Relaxed structures: CuInO2

Films of CuInO2 with (11-20) faces were cut to different thicknesses. Each has the bulk's composition, and bare surfaces. The in-plane lattice was held at the bulk's, and all atoms relaxed.

The (11-20) surface of CuInO2 (P63/mmc), 5.0 Å film, relaxed in PBE:
24
Lattice="11.6452 0 0 0 5.819 0 0 0 16.3596" pbc="T T F"
O 6.897 1.166 6.511
O 10.571 1.166 6.511
O 1.075 4.653 6.511
O 4.748 4.653 6.511
Cu 8.734 1.314 6.636
In 0 2.91 6.596
In 5.823 2.91 6.596
Cu 2.911 4.505 6.636
In 0 0 8.18
In 5.823 0 8.18
O 1.1 1.853 8.18
Cu 2.911 1.927 8.18
O 4.723 1.853 8.18
Cu 8.734 3.892 8.18
O 6.922 3.966 8.18
O 10.546 3.966 8.18
Cu 8.734 1.314 9.723
Cu 2.911 4.505 9.723
O 6.897 1.166 9.848
O 10.571 1.166 9.848
In 0 2.91 9.763
In 5.823 2.91 9.763
O 1.075 4.653 9.848
O 4.748 4.653 9.848

The (11-20) surface of CuInO2 (P63/mmc), 6.7 Å film, relaxed in PBE:
32
Lattice="11.6452 0 0 0 5.819 0 0 0 18.0394" pbc="T T F"
O 6.894 1.173 6.465
O 10.574 1.173 6.465
O 1.071 4.646 6.465
O 4.751 4.646 6.465
Cu 8.734 1.305 6.618
Cu 2.911 4.514 6.618
In 0 2.91 6.718
In 5.823 2.91 6.718
In 0 0 8.009
In 5.823 0 8.009
O 1.081 1.88 8.273
Cu 2.911 1.905 8.323
O 4.741 1.88 8.273
O 6.904 3.939 8.273
Cu 8.734 3.914 8.323
O 10.564 3.939 8.273
Cu 8.734 1.004 9.716
Cu 2.911 4.815 9.716
O 6.904 1.029 9.767
O 10.564 1.029 9.767
O 1.081 4.79 9.767
O 4.741 4.79 9.767
In 0 2.91 10.031
In 5.823 2.91 10.031
In 0 0 11.321
In 5.823 0 11.321
Cu 2.911 1.604 11.421
Cu 8.734 4.215 11.421
O 1.071 1.736 11.574
O 4.751 1.736 11.574
O 6.894 4.083 11.574
O 10.574 4.083 11.574

The (11-20) surface of CuInO2 (P63/mmc), 8.4 Å film, relaxed in PBE:
40
Lattice="11.6452 0 0 0 5.819 0 0 0 19.7192" pbc="T T F"
O 6.896 1.162 6.499
O 10.572 1.162 6.499
O 1.074 4.657 6.499
O 4.749 4.657 6.499
Cu 8.734 1.306 6.632
In 0 2.91 6.638
In 5.823 2.91 6.638
Cu 2.911 4.513 6.632
In 0 0 8.107
In 5.823 0 8.107
O 1.085 1.892 8.215
O 4.737 1.892 8.215
O 6.908 3.927 8.215
O 10.56 3.927 8.215
Cu 2.911 1.931 8.274
Cu 8.734 3.888 8.274
O 6.88 0.976 9.86
Cu 8.734 0.997 9.86
O 10.587 0.976 9.86
In 0 2.91 9.86
In 5.823 2.91 9.86
O 1.058 4.843 9.86
Cu 2.911 4.822 9.86
O 4.765 4.843 9.86
Cu 2.911 1.931 11.445
Cu 8.734 3.888 11.445
O 1.085 1.892 11.504
O 4.737 1.892 11.504
O 6.908 3.927 11.504
O 10.56 3.927 11.504
In 0 0 11.612
In 5.823 0 11.612
Cu 8.734 1.306 13.087
In 0 2.91 13.081
In 5.823 2.91 13.081
Cu 2.911 4.513 13.087
O 6.896 1.162 13.22
O 10.572 1.162 13.22
O 1.074 4.657 13.22
O 4.749 4.657 13.22
